Relaxed structures: K2PdBr4

In K2PdBr4, every K atom was replaced by Na, Rb, Ag or Cs. Each began in the structure of K2PdBr4, and the atoms and the lattice relaxed within its symmetry.

Rb2PdBr4 (P4/mmm), relaxed in PBEsol (VASP):
{"group": "P4/mmm", "cell": {"a": 7.488, "c": 4.536}, "sites": [["Br", "4j", 0.2299, 0.2299, 0], ["Pd", "1a", 0, 0, 0], ["Rb", "2e", 0, 0.5, 0.5]]}

Ag2PdBr4 (P4/mmm), unstable to distortion according to a learned potential, relaxed in PBE (Quantum ESPRESSO):
{"group": "P4/mmm", "cell": {"a": 7.135, "c": 3.753}, "sites": [["Ag", "2e", 0, 0.5, 0.5], ["Br", "4j", 0.2433, 0.2433, 0], ["Pd", "1a", 0, 0, 0]]}

Cs2PdBr4 (P4/mmm), relaxed in PBEsol (VASP):
{"group": "P4/mmm", "cell": {"a": 7.679, "c": 4.84}, "sites": [["Br", "4j", 0.2243, 0.2243, 0], ["Cs", "2e", 0, 0.5, 0.5], ["Pd", "1a", 0, 0, 0]]}

Rb2PdBr4 (P4/mmm), held on the lattice of K2PdBr4, relaxed in PBEsol (VASP):
{"group": "P4/mmm", "cell": {"a": 7.341, "c": 4.298}, "sites": [["Br", "4j", 0.2342, 0.2342, 0], ["Pd", "1a", 0, 0, 0], ["Rb", "2e", 0, 0.5, 0.5]]}
